Sr2Zn3Ga4Si (P-4m2)

The starting structure is a calculated one from the Alexandria database (agm004521292).

How was it computed?
r2SCAN: meta-GGA DFT (VASP), gave the structure
PBEsol: plane-wave DFT (VASP), relaxed for itself
PET-MAD-S 1.6: machine-learned potential, relaxed for itself

Computing times, on virtual CPUs of a shared Intel Xeon server
Method | k-points | One run
r2SCAN (VASP) | 7×7×3 | not given
r2SCAN (GPAW) | 7×7×3 | 4.2 min on 2 CPUs
PBEsol (VASP) | 7×7×3 | not given
TM (VASP) | 7×7×3 | not given
PET-MAD-S 1.6 | n/a | under 1 s on 1 CPU
One run is the wall time to compute the 10-atom cell from scratch, at fixed geometry with those k-points, plus any analysis of its bands, orbitals and charges, which differs between methods.

The density of states is a broadened average over interpolated bands, and can be 20% or more from the value at the Fermi level itself.

What does the calculation predict?
Formation energy (eV/atom): r2SCAN gives −0.378, PBEsol gives −0.360, PET-MAD-S 1.6 gives −0.394
Volume per atom (Å³): r2SCAN gives 20.07, PBEsol gives 19.62, PET-MAD-S 1.6 gives 19.94
Density of states at E_F (states/eV per atom): r2SCAN gives 0.28, PBEsol gives 0.29

It has no band gap in r2SCAN.

What is known of its stability?
At 0 K, PET-MAD-S 1.6 finds it unstable, with imaginary vibration at the zone centre (down to 43i cm⁻¹).

Where are the atoms?
The crystal is tetragonal, P-4m2 (No. 115), with a = 4.320 Å, c = 10.752 Å. Its sites are Si 1b (1/2, 1/2, 0); Zn 1a (0, 0, 0), 2g (1/2, 0, 0.3674); Ga 1c (1/2, 1/2, 1/2), 1d (0, 0, 1/2), 2g (1/2, 0, 0.1325); Sr 2g (0, 1/2, 0.2478).